Relaxed structures: In2S3

A second layer was laid on a sheet of In2S3, in different stackings. The atoms and the in-plane lattice relaxed, and the threefold axis kept the layers from sliding.

A sheet of In2S3, unstable to distortion according to a learned potential, relaxed in PBE+D3(BJ) (VASP):
5
Lattice="-1.9015 3.2935 0 -1.9015 -3.2935 0 0 0 19.1081" pbc="T T F"
S -1.902 1.098 6.528
In -1.902 -1.098 7.77
S 0 0 9.554
In -1.902 1.098 11.338
S -1.902 -1.098 12.58

A sheet of In2S3, two layers, parallel, S over S, relaxed in PBE+D3(BJ) (VASP):
10
Lattice="-1.9003 3.2915 0 -1.9003 -3.2915 0 0 0 28.8293" pbc="T T F"
S 0 0 6.575
In -1.9 1.097 7.819
S -1.9 -1.097 9.602
In 0 0 11.384
S -1.9 1.097 12.627
S -1.9 1.097 16.203
In -1.9 -1.097 17.445
S 0 0 19.227
In -1.9 1.097 21.011
S -1.9 -1.097 22.254

A sheet of In2S3, two layers, parallel, S over a deeper S, relaxed in PBE+D3(BJ) (VASP):
10
Lattice="-1.9029 3.2959 0 -1.9029 -3.2959 0 0 0 28.1293" pbc="T T F"
S 0 0 6.627
In -1.903 1.099 7.868
S -1.903 -1.099 9.652
In 0 0 11.43
S -1.903 1.099 12.666
S -1.903 -1.099 15.463
In 0 0 16.699
S -1.903 1.099 18.477
In -1.903 -1.099 20.262
S 0 0 21.502

A sheet of In2S3, two layers, turned 180°, S over In, relaxed in PBE+D3(BJ) (VASP):
10
Lattice="-1.9026 3.2955 0 -1.9026 -3.2955 0 0 0 28.1293" pbc="T T F"
S 0 0 6.6
In -1.903 1.098 7.842
S -1.903 -1.098 9.624
In 0 0 11.404
S -1.903 1.098 12.64
S 0 0 15.49
In -1.903 -1.098 16.726
S -1.903 1.098 18.504
In 0 0 20.287
S -1.903 -1.098 21.528

A sheet of In2S3, two layers, turned 180°, S over S, relaxed in PBE+D3(BJ) (VASP):
10
Lattice="-1.9005 3.2917 0 -1.9005 -3.2917 0 0 0 28.8293" pbc="T T F"
S 0 0 6.568
In -1.9 1.097 7.811
S -1.9 -1.097 9.595
In 0 0 11.377
S -1.9 1.097 12.618
S -1.9 1.097 16.211
In 0 0 17.452
S -1.9 -1.097 19.234
In -1.9 1.097 21.018
S 0 0 22.261
